Relaxed structures: CaFe4Sb12

In CaFe4Sb12, one Sb atom in 24 was replaced by Si, Ge or Cd. All runs used one cell of 34 atoms, in which the atoms and the lattice relaxed.

Si substituting for Sb in CaFe4Sb12 (Im-3), 1 in 24, spin-polarized, relaxed in r2SCAN (doubtful):
34
Lattice="-9.1701 0.0024 0 0.0024 -9.1523 0 0 0 9.132" pbc="T T T"
Ca -0.003 -9.075 0
Sb -5.918 -7.673 0
Si -3.061 -7.643 0
Sb -6.096 -1.451 0
Sb -3.096 -1.297 0
Sb 0.001 -6.06 1.453
Sb -6.051 -4.564 1.504
Sb -3.123 -4.591 1.474
Sb -9.162 -3.057 1.459
Fe -2.306 -6.904 2.186
Fe -6.872 -6.871 2.278
Fe -6.882 -2.293 2.283
Fe -2.3 -2.294 2.273
Sb -1.473 -0.009 3.047
Sb -4.568 -7.684 3.073
Sb -4.604 -1.521 3.096
Sb -7.711 -0.019 3.058
Sb -7.688 -6.054 4.566
Sb -1.541 -6.062 4.566
Ca -4.608 -4.582 4.566
Sb -7.661 -3.115 4.566
Sb -1.496 -3.132 4.566
Sb -4.604 -1.521 6.036
Sb -4.568 -7.684 6.059
Sb -7.711 -0.019 6.074
Sb -1.473 -0.009 6.085
Fe -6.882 -2.293 6.849
Fe -6.872 -6.871 6.854
Fe -2.306 -6.904 6.946
Fe -2.3 -2.294 6.859
Sb -6.051 -4.564 7.628
Sb 0.001 -6.06 7.679
Sb -3.123 -4.591 7.658
Sb -9.162 -3.057 7.673

Si substituting for Sb in CaFe4Sb12 (Im-3), 1 in 24, spin-polarized, relaxed in PBEsol:
34
Lattice="-9.0557 0.0097 0 0.0097 -9.0431 0 0 0 8.9926" pbc="T T T"
Ca -0.027 -8.921 0
Sb -5.909 -7.565 0
Si -2.89 -7.445 0
Sb -6.037 -1.442 0
Sb -3.018 -1.337 0
Sb -9.046 -5.995 1.46
Sb -6.001 -4.517 1.493
Sb -3.065 -4.541 1.469
Sb -0.005 -3.013 1.457
Fe -2.268 -6.83 2.141
Fe -6.778 -6.783 2.243
Fe -2.276 -2.27 2.238
Fe -6.792 -2.261 2.25
Sb -4.502 -7.569 2.999
Sb -4.531 -1.504 3.032
Sb -7.588 0.003 2.999
Sb -1.467 -0.01 2.989
Sb -7.575 -5.995 4.496
Sb -1.526 -6.031 4.496
Ca -4.562 -4.543 4.496
Sb -7.569 -3.059 4.496
Sb -1.518 -3.09 4.496
Sb -4.502 -7.569 5.994
Sb -4.531 -1.504 5.961
Sb -7.588 0.003 5.994
Sb -1.467 -0.01 6.003
Fe -6.778 -6.783 6.75
Fe -6.792 -2.261 6.742
Fe -2.276 -2.27 6.755
Fe -2.268 -6.83 6.851
Sb -9.046 -5.995 7.533
Sb -6.001 -4.517 7.499
Sb -3.065 -4.541 7.523
Sb -0.005 -3.013 7.536

Ge substituting for Sb in CaFe4Sb12 (Im-3), 1 in 24, spin-polarized, relaxed in r2SCAN (doubtful):
34
Lattice="-9.1753 0.002 0 0.002 -9.1634 0 0 0 9.1564" pbc="T T T"
Ca -9.171 -9.109 0
Sb -5.969 -7.689 0
Ge -3.06 -7.665 0
Sb -6.097 -1.459 0
Sb -3.098 -1.347 0
Sb 0 -6.069 1.458
Sb -6.055 -4.571 1.508
Sb -3.124 -4.592 1.484
Sb -9.167 -3.062 1.463
Fe -2.301 -6.896 2.236
Fe -6.88 -6.878 2.285
Fe -6.885 -2.295 2.289
Fe -2.301 -2.298 2.282
Sb -4.577 -7.689 3.092
Sb -4.605 -1.52 3.106
Sb -7.716 -0.018 3.067
Sb -1.473 -0.008 3.06
Sb -7.681 -6.058 4.578
Sb -1.529 -6.055 4.578
Ca -4.606 -4.577 4.578
Sb -7.663 -3.116 4.578
Sb -1.493 -3.127 4.578
Sb -4.577 -7.689 6.065
Sb -4.605 -1.52 6.05
Sb -7.716 -0.018 6.089
Sb -1.473 -0.008 6.096
Fe -6.88 -6.878 6.871
Fe -2.301 -6.896 6.921
Fe -6.885 -2.295 6.867
Fe -2.301 -2.298 6.875
Sb -6.055 -4.571 7.649
Sb 0 -6.069 7.699
Sb -3.124 -4.592 7.673
Sb -9.167 -3.062 7.694

Ge substituting for Sb in CaFe4Sb12 (Im-3), 1 in 24, spin-polarized, relaxed in PBEsol:
34
Lattice="-9.0596 0.0108 0 0.0108 -9.0503 0 0 0 9.0153" pbc="T T T"
Ca -0.007 -8.972 0
Sb -5.952 -7.574 0
Ge -2.913 -7.471 0
Sb -6.032 -1.449 0
Sb -3.021 -1.386 0
Sb -9.051 -6.004 1.463
Sb -6.003 -4.519 1.495
Sb -3.067 -4.538 1.481
Sb -0.004 -3.017 1.461
Fe -6.783 -6.785 2.25
Fe -2.264 -6.817 2.196
Fe -2.274 -2.267 2.246
Fe -6.794 -2.259 2.255
Sb -4.511 -7.571 3.017
Sb -4.531 -1.503 3.041
Sb -7.59 0.005 3.009
Sb -1.466 -0.006 3.002
Sb -7.567 -5.994 4.508
Sb -1.515 -6.016 4.508
Ca -4.554 -4.543 4.508
Sb -7.568 -3.057 4.508
Sb -1.511 -3.079 4.508
Sb -4.511 -7.571 5.998
Sb -4.531 -1.503 5.974
Sb -7.59 0.005 6.006
Sb -1.466 -0.006 6.013
Fe -6.783 -6.785 6.766
Fe -2.264 -6.817 6.819
Fe -6.794 -2.259 6.76
Fe -2.274 -2.267 6.77
Sb -6.003 -4.519 7.52
Sb -3.067 -4.538 7.535
Sb -9.051 -6.004 7.552
Sb -0.004 -3.017 7.554

Cd substituting for Sb in CaFe4Sb12 (Im-3), 1 in 24, spin-polarized, relaxed in r2SCAN (doubtful):
34
Lattice="-9.2048 0.0022 0 0.0022 -9.1825 0 0 0 9.2247" pbc="T T T"
Sb -6.219 -7.75 0
Cd -3.191 -7.721 0
Sb -6.12 -1.488 0
Sb -3.108 -1.525 0
Ca -0.01 -0.026 0
Sb 0.002 -6.083 1.467
Sb -6.087 -4.584 1.516
Sb -3.151 -4.613 1.513
Sb -9.191 -3.071 1.475
Fe -6.908 -6.884 2.315
Fe -6.897 -2.294 2.306
Fe -2.305 -2.3 2.3
Fe -2.27 -6.857 2.393
Sb -4.593 -7.697 3.09
Sb -4.61 -1.513 3.136
Sb -7.724 -0.008 3.103
Sb -1.453 -0.002 3.092
Sb -7.655 -6.035 4.612
Sb -1.435 -5.991 4.612
Ca -4.592 -4.569 4.612
Sb -7.664 -3.098 4.612
Sb -1.477 -3.093 4.612
Sb -4.593 -7.697 6.134
Sb -4.61 -1.513 6.089
Sb -7.724 -0.008 6.122
Sb -1.453 -0.002 6.132
Fe -2.27 -6.857 6.831
Fe -6.908 -6.884 6.909
Fe -6.897 -2.294 6.919
Fe -2.305 -2.3 6.925
Sb -6.087 -4.584 7.708
Sb -3.151 -4.613 7.712
Sb 0.002 -6.083 7.758
Sb -9.191 -3.071 7.75

Cd substituting for Sb in CaFe4Sb12 (Im-3), 1 in 24, spin-polarized, relaxed in PBEsol:
34
Lattice="-9.1021 0.0144 0 0.0144 -9.0581 0 0 0 9.0608" pbc="T T T"
Sb -6.323 -7.604 0
Cd -3.038 -7.517 0
Sb -3.06 -1.636 0
Sb -6.078 -1.447 0
Ca -0.111 -0.138 0
Sb 0.008 -6.017 1.475
Sb -6.017 -4.496 1.505
Sb -3.08 -4.547 1.546
Sb -9.088 -3.022 1.48
Fe -2.265 -2.232 2.243
Fe -6.805 -6.77 2.263
Fe -6.815 -2.24 2.269
Fe -2.235 -6.763 2.37
Sb -4.508 -7.589 2.878
Sb -7.599 -9.042 3.035
Sb -1.434 -9.034 3.023
Sb -4.54 -1.489 3.063
Sb -7.54 -5.969 4.53
Sb -1.412 -5.914 4.53
Ca -4.54 -4.603 4.53
Sb -7.576 -3.026 4.53
Sb -1.484 -3.001 4.53
Sb -7.599 -9.042 6.026
Sb -1.434 -9.034 6.038
Sb -4.54 -1.489 5.998
Sb -4.508 -7.589 6.183
Fe -2.235 -6.763 6.691
Fe -6.805 -6.77 6.797
Fe -6.815 -2.24 6.792
Fe -2.265 -2.232 6.818
Sb -3.08 -4.547 7.515
Sb 0.008 -6.017 7.586
Sb -6.017 -4.496 7.556
Sb -9.088 -3.022 7.581
